Relaxed structures: MnFe5PtPd

In MnFe5PtPd, one Pd atom in 4 was replaced by Ag or Au. All runs used one cell of 32 atoms, in which the atoms and the lattice relaxed.

MnFe5PtPd (Amm2), spin-polarized, relaxed in r2SCAN:
{"group": "Amm2", "cell": {"a": 3.014, "b": 8.428, "c": 8.342}, "sites": [["Fe", "2b", 0.5, 0, 0.2494], ["Fe", "4d", 0, 0.24, 0.25], ["Fe", "4e", 0.5, 0.2499, 0.9996], ["Mn", "2b", 0.5, 0, 0.7513], ["Pd", "2a", 0, 0, 0.0011], ["Pt", "2a", 0, 0, 0.4991]]}

Ag substituting for Pd in MnFe5PtPd (Amm2), 1 in 4, spin-polarized, relaxed in r2SCAN:
{"group": "Imm2", "cell": {"a": 8.436, "b": 12.109, "c": 8.339}, "sites": [["Ag", "2a", 0, 0, 0.0011], ["Fe", "4c", 0.2391, 0, 0.7511], ["Fe", "4c", 0.2395, 0.5, 0.7497], ["Fe", "4d", 0, 0.1259, 0.7493], ["Fe", "4d", 0, 0.3757, 0.7496], ["Fe", "8e", 0.2399, 0.2502, 0.7499], ["Fe", "8e", 0.2486, 0.3736, 0.5003], ["Fe", "8e", 0.25, 0.1245, 0.5007], ["Mn", "4d", 0, 0.1271, 0.2502], ["Mn", "4d", 0, 0.3752, 0.249], ["Pd", "2b", 0, 0.5, 0.9989], ["Pd", "4d", 0, 0.2517, 0.9982], ["Pt", "2a", 0, 0, 0.5], ["Pt", "2b", 0, 0.5, 0.5003], ["Pt", "4d", 0, 0.2497, 0.5009]]}

Ag substituting for Pd in MnFe5PtPd (Amm2), 1 in 4, spin-polarized, relaxed in PBEsol (doubtful: it relaxed to a cell whose proportions differ from the given one's by over 8%):
{"group": "Imm2", "cell": {"a": 8.084, "b": 12.547, "c": 7.994}, "sites": [["Ag", "2a", 0, 0, 0.0007], ["Fe", "4c", 0.2433, 0, 0.7507], ["Fe", "4c", 0.2441, 0.5, 0.7501], ["Fe", "4d", 0, 0.1261, 0.7476], ["Fe", "4d", 0, 0.3756, 0.7507], ["Fe", "8e", 0.2442, 0.2503, 0.7503], ["Fe", "8e", 0.2485, 0.3738, 0.4998], ["Fe", "8e", 0.2494, 0.3751, 0.0003], ["Mn", "4d", 0, 0.1267, 0.2519], ["Mn", "4d", 0, 0.375, 0.2487], ["Pd", "2b", 0, 0.5, 0.0006], ["Pd", "4d", 0, 0.249, 0.9999], ["Pt", "2a", 0, 0, 0.4987], ["Pt", "2b", 0, 0.5, 0.499], ["Pt", "4d", 0, 0.2506, 0.5003]]}

Au substituting for Pd in MnFe5PtPd (Amm2), 1 in 4, spin-polarized, relaxed in r2SCAN:
{"group": "Imm2", "cell": {"a": 8.391, "b": 12.239, "c": 8.303}, "sites": [["Au", "2a", 0, 0, 0.9993], ["Fe", "4c", 0.2393, 0, 0.2496], ["Fe", "4c", 0.2402, 0.5, 0.2503], ["Fe", "4d", 0, 0.1268, 0.2513], ["Fe", "4d", 0, 0.3759, 0.2499], ["Fe", "8e", 0.2399, 0.2499, 0.2502], ["Fe", "8e", 0.2483, 0.3729, 0.4996], ["Fe", "8e", 0.2498, 0.1243, 0.4996], ["Mn", "4d", 0, 0.1275, 0.7494], ["Mn", "4d", 0, 0.3757, 0.7509], ["Pd", "2b", 0, 0.5, 0.001], ["Pd", "4d", 0, 0.2523, 0.0012], ["Pt", "2a", 0, 0, 0.4999], ["Pt", "2b", 0, 0.5, 0.4992], ["Pt", "4d", 0, 0.2501, 0.4992]]}

Au substituting for Pd in MnFe5PtPd (Amm2), 1 in 4, spin-polarized, relaxed in PBEsol (doubtful: it relaxed to a cell whose proportions differ from the given one's by over 8%):
{"group": "Imm2", "cell": {"a": 7.949, "b": 13.023, "c": 7.838}, "sites": [["Au", "2a", 0, 0, 0.9988], ["Fe", "4c", 0.2437, 0, 0.2498], ["Fe", "4c", 0.2444, 0.5, 0.25], ["Fe", "4d", 0, 0.1268, 0.2521], ["Fe", "4d", 0, 0.3757, 0.2496], ["Fe", "8e", 0.2442, 0.2501, 0.2498], ["Fe", "8e", 0.2487, 0.3732, 0.5001], ["Fe", "8e", 0.2497, 0.3753, 0.9999], ["Mn", "4d", 0, 0.1271, 0.7481], ["Mn", "4d", 0, 0.3754, 0.7507], ["Pd", "2b", 0, 0.5, 0.999], ["Pd", "4d", 0, 0.2507, 0.9992], ["Pt", "2a", 0, 0, 0.5014], ["Pt", "2b", 0, 0.5, 0.5013], ["Pt", "4d", 0, 0.2506, 0.5006]]}
